Orthorhombic Ta7W from first principles

Ta7W was derived from Ta7Mo (Cmmm) by replacing Mo by W.

How was it computed?
Structure relaxed by r2SCAN in the program VASP. Relaxed separately: PBEsol (VASP) and the machine-learned potential PET-MAD-S 1.6.

Computing times, on virtual CPUs of a shared Intel Xeon server
Method | k-points | One run
r2SCAN (VASP) | 7×7×12 | not given
r2SCAN (GPAW) | 7×7×12 | 7 min on 8 CPUs
PBEsol (VASP) | 7×7×12 | not given
OFR2 (VASP) | 7×7×12 | not given
PET-MAD-S 1.6 | n/a | under 1 s on 1 CPU
One run is the wall time to compute the 8-atom cell from scratch, at fixed geometry with those k-points, plus any analysis of its bands, orbitals and charges, which differs between methods.

The density of states is a broadened average over interpolated bands, and can be 20% or more from the value at the Fermi level itself. The k-mesh alone can make changes of about 3% in the density of states, so its trend here is hardly resolved.

Where are the atoms?
data_Ta7W
_symmetry_space_group_name_H-M 'Cmmm'
_symmetry_Int_Tables_number 65
_cell_length_a 6.578
_cell_length_b 13.178
_cell_length_c 3.285
_cell_angle_alpha 90
_cell_angle_beta 90
_cell_angle_gamma 90
loop_
_atom_site_label
_atom_site_fract_x
_atom_site_fract_y
_atom_site_fract_z
W1 0 0.5 0
Ta1 0 0 0
Ta2 0 0.2469 0
Ta3 0.2564 0.1224 0.5

What is known of its stability?
At 0 K, PET-MAD-S 1.6 finds no imaginary vibration in a supercell of 32 atoms.

What does the calculation predict?
Property | r2SCAN | PBEsol | PET-MAD-S 1.6
Formation energy (eV/atom) | −0.018 | −0.018 | −0.022
Volume per atom (Å³) | 17.80 | 17.38 | 17.81
Bulk modulus (GPa) | n/a | n/a | 145
Density of states at E_F (states/eV per atom) | 1.15 | 1.16 | n/a

It has no band gap in r2SCAN, and the states at the Fermi level are mainly Ta d. The force field EAM disagrees on the bulk modulus, giving 204 GPa.